Relaxed structures: Sc2Cd3SnO8

In Sc2Cd3SnO8, every Sc atom was replaced by Ga or In. Each began in the structure of Sc2Cd3SnO8, and the atoms and the lattice relaxed within its symmetry.

Sc2Cd3SnO8 (Cm), relaxed in LDA (SIESTA):
{"group": "Cm", "cell": {"a": 18.144, "b": 3.323, "c": 6.301, "beta": 99.8}, "sites": [["Cd", "2a", 0.1791, 0, 0.4073], ["Cd", "2a", 0.3337, 0, 0.1404], ["Cd", "2a", 0.3514, 0.5, 0.6513], ["O", "2a", 0.0453, 0, 0.3207], ["O", "2a", 0.0637, 0.5, 0.8848], ["O", "2a", 0.1435, 0.5, 0.5816], ["O", "2a", 0.1891, 0, 0.0754], ["O", "2a", 0.2881, 0.5, 0.9132], ["O", "2a", 0.3014, 0, 0.4494], ["O", "2a", 0.4352, 0, 0.017], ["O", "2a", 0.4685, 0.5, 0.6343], ["Sc", "2a", 0.0015, 0, 0.9984], ["Sc", "2a", 0.0234, 0.5, 0.5276], ["Sn", "2a", 0.1761, 0.5, 0.8986]]}

Ga2Cd3SnO8 (Cm), relaxed in r2SCAN (VASP):
{"group": "Cm", "cell": {"a": 18.501, "b": 3.13, "c": 6.266, "beta": 99.51}, "sites": [["Cd", "2a", 0.2073, 0, 0.4854], ["Cd", "2a", 0.328, 0, 0.0937], ["Cd", "2a", 0.3723, 0.5, 0.6532], ["Ga", "2a", 0.0008, 0, 0.9871], ["Ga", "2a", 0.0223, 0.5, 0.4864], ["O", "2a", 0.0072, 0, 0.2933], ["O", "2a", 0.0671, 0.5, 0.0031], ["O", "2a", 0.1289, 0.5, 0.5891], ["O", "2a", 0.1955, 0, 0.1152], ["O", "2a", 0.2666, 0.5, 0.8356], ["O", "2a", 0.3199, 0, 0.4315], ["O", "2a", 0.4229, 0, 0.9368], ["O", "2a", 0.4964, 0.5, 0.6685], ["Sn", "2a", 0.1649, 0.5, 0.9211]]}

Ga2Cd3SnO8 (Cm), relaxed in PBEsol (VASP):
{"group": "Cm", "cell": {"a": 18.469, "b": 3.128, "c": 6.251, "beta": 99.42}, "sites": [["Cd", "2a", 0.2081, 0, 0.4882], ["Cd", "2a", 0.3275, 0, 0.0921], ["Cd", "2a", 0.3726, 0.5, 0.6511], ["Ga", "2a", 0.0006, 0, 0.9877], ["Ga", "2a", 0.0222, 0.5, 0.4859], ["O", "2a", 0.0059, 0, 0.2935], ["O", "2a", 0.067, 0.5, 0.0064], ["O", "2a", 0.1291, 0.5, 0.5871], ["O", "2a", 0.1961, 0, 0.1173], ["O", "2a", 0.2669, 0.5, 0.8336], ["O", "2a", 0.3202, 0, 0.4309], ["O", "2a", 0.4223, 0, 0.9356], ["O", "2a", 0.4967, 0.5, 0.6693], ["Sn", "2a", 0.1649, 0.5, 0.9213]]}

Ga2Cd3SnO8 (Cm), relaxed in LDA (SIESTA):
{"group": "Cm", "cell": {"a": 18.203, "b": 3.11, "c": 6.136, "beta": 99.77}, "sites": [["Cd", "2a", 0.2129, 0, 0.4986], ["Cd", "2a", 0.3267, 0, 0.0773], ["Cd", "2a", 0.3775, 0.5, 0.6361], ["Ga", "2a", 0.021, 0.5, 0.4863], ["Ga", "2a", 0.4996, 0.5, 0.9973], ["O", "2a", 0.0068, 0, 0.6867], ["O", "2a", 0.0679, 0.5, 0.0484], ["O", "2a", 0.1281, 0.5, 0.5784], ["O", "2a", 0.1989, 0, 0.117], ["O", "2a", 0.2646, 0.5, 0.816], ["O", "2a", 0.3238, 0, 0.4217], ["O", "2a", 0.4216, 0, 0.9191], ["O", "2a", 0.4894, 0.5, 0.2971], ["Sn", "2a", 0.1612, 0.5, 0.92]]}

In2Cd3SnO8 (Cm), relaxed in r2SCAN (VASP):
{"group": "Cm", "cell": {"a": 18.465, "b": 3.471, "c": 6.316, "beta": 96.64}, "sites": [["Cd", "2a", 0.1786, 0, 0.3968], ["Cd", "2a", 0.329, 0, 0.104], ["Cd", "2a", 0.3447, 0.5, 0.6067], ["In", "2a", 0.0029, 0, 0.012], ["In", "2a", 0.0196, 0.5, 0.5096], ["O", "2a", 0.0544, 0, 0.3379], ["O", "2a", 0.0652, 0.5, 0.8987], ["O", "2a", 0.15, 0.5, 0.5806], ["O", "2a", 0.1859, 0, 0.0488], ["O", "2a", 0.2864, 0.5, 0.8981], ["O", "2a", 0.2988, 0, 0.4294], ["O", "2a", 0.4459, 0, 0.1284], ["O", "2a", 0.4638, 0.5, 0.6588], ["Sn", "2a", 0.1748, 0.5, 0.8903]]}

In2Cd3SnO8 (Cm), relaxed in LDA (SIESTA):
{"group": "Cm", "cell": {"a": 18.178, "b": 3.484, "c": 6.219, "beta": 96.85}, "sites": [["Cd", "2a", 0.1789, 0, 0.3986], ["Cd", "2a", 0.3289, 0, 0.1038], ["Cd", "2a", 0.3432, 0.5, 0.6027], ["In", "2a", 0.0022, 0, 0.0115], ["In", "2a", 0.0172, 0.5, 0.5042], ["O", "2a", 0.0555, 0, 0.338], ["O", "2a", 0.0632, 0.5, 0.8939], ["O", "2a", 0.1494, 0.5, 0.5732], ["O", "2a", 0.1887, 0, 0.0512], ["O", "2a", 0.2893, 0.5, 0.9014], ["O", "2a", 0.2988, 0, 0.4309], ["O", "2a", 0.4471, 0, 0.143], ["O", "2a", 0.4624, 0.5, 0.6587], ["Sn", "2a", 0.1751, 0.5, 0.8887]]}

Ga2Cd3SnO8 (Cm), held on the lattice of Sc2Cd3SnO8, relaxed in r2SCAN (VASP):
{"group": "Cm", "cell": {"a": 18.429, "b": 3.363, "c": 6.381, "beta": 98.87}, "sites": [["Cd", "2a", 0.1964, 0, 0.453], ["Cd", "2a", 0.329, 0, 0.1078], ["Cd", "2a", 0.3663, 0.5, 0.6603], ["Ga", "2a", 0.0023, 0, 0.9836], ["Ga", "2a", 0.0247, 0.5, 0.4868], ["O", "2a", 0.0201, 0, 0.2947], ["O", "2a", 0.0656, 0.5, 0.979], ["O", "2a", 0.1325, 0.5, 0.5891], ["O", "2a", 0.1898, 0, 0.097], ["O", "2a", 0.2736, 0.5, 0.8751], ["O", "2a", 0.3147, 0, 0.4457], ["O", "2a", 0.4248, 0, 0.9477], ["O", "2a", 0.4926, 0.5, 0.6604], ["Sn", "2a", 0.1676, 0.5, 0.9197]]}

Ga2Cd3SnO8 (Cm), held on the lattice of Sc2Cd3SnO8, relaxed in PBEsol (VASP):
{"group": "Cm", "cell": {"a": 18.347, "b": 3.355, "c": 6.359, "beta": 98.37}, "sites": [["Cd", "2a", 0.1966, 0, 0.454], ["Cd", "2a", 0.3287, 0, 0.1089], ["Cd", "2a", 0.366, 0.5, 0.6583], ["Ga", "2a", 0.0014, 0, 0.9829], ["Ga", "2a", 0.0245, 0.5, 0.4857], ["O", "2a", 0.0203, 0, 0.2944], ["O", "2a", 0.065, 0.5, 0.9771], ["O", "2a", 0.1329, 0.5, 0.5875], ["O", "2a", 0.1903, 0, 0.0997], ["O", "2a", 0.275, 0.5, 0.8766], ["O", "2a", 0.3148, 0, 0.4466], ["O", "2a", 0.4249, 0, 0.9494], ["O", "2a", 0.4915, 0.5, 0.6592], ["Sn", "2a", 0.1681, 0.5, 0.9198]]}

Ga2Cd3SnO8 (Cm), held on the lattice of Sc2Cd3SnO8, relaxed in LDA (SIESTA):
{"group": "Cm", "cell": {"a": 18.143, "b": 3.323, "c": 6.301, "beta": 99.82}, "sites": [["Cd", "2a", 0.1342, 0, 0.3422], ["Cd", "2a", 0.1705, 0.5, 0.8915], ["Cd", "2a", 0.3027, 0.5, 0.5414], ["Ga", "2a", 0.4775, 0, 0.5158], ["Ga", "2a", 0.4989, 0.5, 0.0173], ["O", "2a", 0.0077, 0, 0.3404], ["O", "2a", 0.0765, 0.5, 0.058], ["O", "2a", 0.1844, 0.5, 0.5547], ["O", "2a", 0.2244, 0, 0.1272], ["O", "2a", 0.3065, 0.5, 0.8953], ["O", "2a", 0.3676, 0, 0.416], ["O", "2a", 0.4348, 0, 0.0139], ["O", "2a", 0.4821, 0.5, 0.7059], ["Sn", "2a", 0.3321, 0, 0.0803]]}
